Mn4Cd9In (Cmcm)

The starting structure is that of Cu2Cd5 (P63/mmc), with Cu replaced by Mn, and the Cd on one of its sites replaced by In.

VASP relaxed the atoms and the lattice in PBE, with PBE PAW potentials (Mn_pv, Cd, In_d), a 520 eV cutoff, Gaussian smearing of 0.1 eV and 4×4×3 k-points along the computed cell's own vectors. The spins are collinear and spin–orbit coupling is left out, so no moment has an orbital part. An atom's moment is the part within a sphere round it, so the atoms' moments needn't add up to the cell's. In a test, such moments on V to Ni lay typically 0.2 to 0.4 μB from measured ordered moments. In a test, a search of spin orders like the one below ended with antiparallel spins for three in four known antiferromagnets, and with parallel ones for seven in eight ferromagnets.

Computing times, on virtual CPUs of a shared server
Method | k-points | Work | Runs | Total CPU time
PBE (VASP) | 4×4×3 | 1 cell of 28 atoms, relaxed | 9 | 13 h
A total includes any relaxation, mostly from another method's geometry, and further runs for band edges, spin states, other properties or references, whose cells and meshes can differ.

The PBE formation energy is against the pure elements, each relaxed by the same method, and has no fitted corrections. In a test on known compounds, such values lay typically 0.05 eV per atom from measured enthalpies, and over 0.18 in one case of ten.

Property | Method and value
Net spin moment of the 28-atom cell | PBE gives 0.31 μB
Formation energy | PBE gives 0.210 eV/atom
Volume | PBE gives 20.49 Å³ per atom

In PBE the state given has antiparallel spins that don't cancel, and no gap or one of under 0.1 eV. Its spins started with sizes of 4 μB on Mn. The crystal was first relaxed from a start with parallel spins, and two other patterns of signs were then tried at that geometry. The lower lay 21 meV per atom of Mn below the first state, so it was relaxed in its turn and is the one given. The first had parallel spins, with a net moment of 28.24 μB for this cell. An order that wasn't tried may lie lower. The relaxation kept the symmetry of the atoms and their starting spins. Any distortions of under 0.02 Å were then averaged out. The crystal started in the space group P63/mmc and ended in Cmcm. That change may belong to this one state at 0 K, and need not be seen in a sample.

As the formation energy is positive, the crystal is unstable against its elements in this method.

The crystal is orthorhombic (Cmcm). Its 28-atom cell in extended XYZ format, in Å:
28
Lattice="8.4349 0.0188 0 -4.2012 7.2766 0 0 0 9.3368" pbc="T T T"
Mn 4.263 5.746 7.003
Mn -2.874 6.476 2.334
Mn 2.893 6.522 2.334
Mn 1.34 0.774 7.003
Mn 7.108 0.819 7.003
Mn -0.03 1.549 2.334
Mn 4.288 2.476 2.334
Mn -0.055 4.819 7.003
Cd 0.027 3.036 9.07
Cd 5.792 1.514 4.401
Cd 2.549 1.472 4.19
Cd 1.685 5.824 8.859
Cd -1.558 5.782 9.07
Cd 4.207 4.259 0.267
Cd 5.792 1.514 0.267
Cd 4.207 4.259 4.401
Cd 2.549 1.472 0.478
Cd 1.685 5.824 5.147
Cd 0.027 3.036 4.935
Cd -1.558 5.782 4.935
Cd 4.182 0.563 7.003
Cd 1.655 3.956 2.334
Cd -1.619 3.916 2.334
Cd 5.853 3.379 7.003
Cd 2.579 3.34 7.003
Cd 0.052 6.732 2.334
In 0 0 4.668
In 0 0 0

Spin moments in μB, in the same order of atoms:
PBE: −3.41 −3.41 3.55 3.55 −3.41 −3.41 3.50 3.50 0.00 0.00 −0.02 −0.02 0.00 0.00 0.00 0.00 −0.02 −0.02 0.00 0.00 −0.01 −0.01 0.02 0.02 −0.01 −0.01 0.01 0.01